Relaxed structures: AlIn3Ga2Te4S4

One point defect at a time was put into AlIn3Ga2Te4S4: Ga-on-S antisite (site 2 of 4); Te vacancy (next to 2 Al, 1 Ga and 1 In). The perfect cell has 28 atoms. Its lattice was held, and the atoms relaxed.

AlIn3Ga2Te4S4 (Pm), relaxed in r2SCAN:
{"group": "Pm", "cell": {"a": 6.874, "b": 4.076, "c": 13.565, "beta": 92.58}, "sites": [["Al", "1b", 0.1997, 0.5, 0.9785], ["Ga", "1a", 0.3358, 0, 0.6546], ["Ga", "1b", 0.8438, 0.5, 0.7219], ["In", "1a", 0.0139, 0, 0.3121], ["In", "1a", 0.6744, 0, 0.9896], ["In", "1b", 0.3948, 0.5, 0.2856], ["S", "1a", 0.971, 0, 0.6534], ["S", "1b", 0.5008, 0.5, 0.0747], ["S", "1b", 0.5308, 0.5, 0.652], ["S", "1b", 0.8726, 0.5, 0.8897], ["Te", "1a", 0.0413, 0, 0.0977], ["Te", "1a", 0.3346, 0, 0.4507], ["Te", "1a", 0.3349, 0, 0.8616], ["Te", "1b", 0.7849, 0.5, 0.3782]]}

A neutral Ga-on-S antisite (site 2 of 4) in AlIn3Ga2Te4S4 (Pm), 28-atom cell, relaxed in r2SCAN:
28
Lattice="-6.874 4.0756 -0.0256 6.874 4.0756 0.0256 0.6618 4.0756 -13.5491" pbc="T T T"
In -1.624 8.33 -13.374
In 5.25 7.973 -13.349
S -2.819 6.113 -12.559
Te 1.044 4.11 -12.154
Te 1.044 8.117 -12.154
Ga 3.483 6.113 -12.138
In -3.658 6.113 -9.982
In 0.485 4.02 -9.368
In 3.568 6.113 -9.41
In 0.485 8.207 -9.368
Te -1.092 6.113 -8.572
Te 5.999 6.113 -8.017
Te 2.685 4.016 -7.65
Te 2.685 8.211 -7.65
S -3.038 6.113 -4.801
S 3.904 6.113 -4.839
S 0.019 4.084 -4.742
S 0.019 8.143 -4.742
Ga 2.52 4.112 -4.644
Ga 2.52 8.115 -4.644
Ga -0.899 2.038 -3.806
Ga -0.911 6.113 -3.763
Te -4.378 4.037 -1.919
Te 2.495 4.114 -1.894
S -0.918 2.038 -1.535
S -0.777 6.113 -1.474
Al 1.239 2.038 -0.775
Al 1.392 6.113 -0.324

A neutral Ga-on-S antisite (site 2 of 4) in AlIn3Ga2Te4S4 (Pm), 28-atom cell, relaxed in PBE:
28
Lattice="-6.9404 4.1249 0.011 6.9404 4.1249 -0.011 0.7405 4.1249 -13.6085" pbc="T T T"
In 5.471 8.027 -13.469
In -1.47 8.473 -13.458
S -2.689 6.187 -12.59
Ga 3.353 6.187 -12.219
Te 1.2 4.117 -12.092
Te 1.2 8.258 -12.092
In -3.71 6.187 -10.106
In 3.591 6.187 -9.462
In 0.428 4.117 -9.332
In 0.428 8.258 -9.332
Te -1.19 6.187 -8.507
Te 6.043 6.187 -8.048
Te 2.741 4.032 -7.736
Te 2.741 8.343 -7.736
S 3.958 6.187 -4.907
S 0.037 4.126 -4.783
S -3.036 6.187 -4.781
S 0.037 8.249 -4.783
Ga 2.565 4.156 -4.72
Ga 2.565 8.219 -4.72
Ga -0.886 2.062 -3.839
Ga -0.863 6.187 -3.79
Te -4.38 4.071 -1.904
Te 2.56 4.179 -1.915
S -0.891 2.062 -1.531
S -0.669 6.187 -1.464
Al 1.301 2.062 -0.905
Al 1.499 6.187 -0.313

A neutral Te vacancy (next to 2 Al, 1 Ga and 1 In) in AlIn3Ga2Te4S4 (Pm), 28-atom cell, relaxed in r2SCAN:
27
Lattice="-6.874 4.0756 -0.0256 6.874 4.0756 0.0256 0.6618 4.0756 -13.5491" pbc="T T T"
S -3.299 6.293 -12.856
Al 1.993 6.459 -12.563
Te 0.637 4.144 -12.214
Te 0.071 8.215 -12.174
S 3.876 6.735 -11.431
In -3.774 6.224 -10.229
In -0.013 4.584 -9.527
In 0.678 8.752 -9.446
In 3.651 6.505 -9.028
Te -1.31 6.789 -8.687
Te 2.351 4.328 -8.17
Te 6.124 6.51 -7.879
Te 2.763 8.594 -7.384
Ga 2.971 3.287 -5.418
Ga 2.869 7.703 -4.92
S 0.394 3.682 -4.653
S 0.374 7.795 -4.675
S 3.842 5.672 -4.555
Ga -0.801 1.783 -3.917
S -2.817 5.319 -3.858
Ga -0.489 5.634 -3.816
S -0.925 2.097 -1.695
S -0.35 6.288 -1.63
Te 2.315 3.211 -1.378
In -2.678 4.408 -1.138
In 4.557 4.579 -0.316
Al 1.119 5.325 -0.262

A neutral Te vacancy (next to 2 Al, 1 Ga and 1 In) in AlIn3Ga2Te4S4 (Pm), 28-atom cell, relaxed in PBE:
27
Lattice="-6.9404 4.1249 0.011 6.9404 4.1249 -0.011 0.7405 4.1249 -13.6085" pbc="T T T"
S -3.267 6.445 -13.016
Al 2.048 6.581 -12.581
Te 0.747 4.21 -12.3
Te 0.136 8.378 -12.2
S 3.918 7.016 -11.427
In -3.73 5.999 -10.42
In 0.164 4.578 -9.558
In 0.684 8.701 -9.381
In 3.777 6.526 -9.02
Te -1.276 6.725 -8.718
Te 2.584 4.219 -8.296
Te 6.303 6.557 -7.921
Te 2.883 8.692 -7.424
Ga 2.942 3.401 -5.411
Ga 2.865 7.819 -4.923
S 0.344 3.779 -4.717
S 0.354 7.927 -4.733
S 3.839 5.775 -4.49
Ga -0.817 1.85 -3.926
S -2.884 5.445 -3.851
Ga -0.524 5.749 -3.85
S -0.857 2.159 -1.677
S -0.345 6.403 -1.645
Te 2.322 3.222 -1.361
In -2.656 4.512 -1.139
In 4.607 4.683 -0.379
Al 1.126 5.388 -0.301
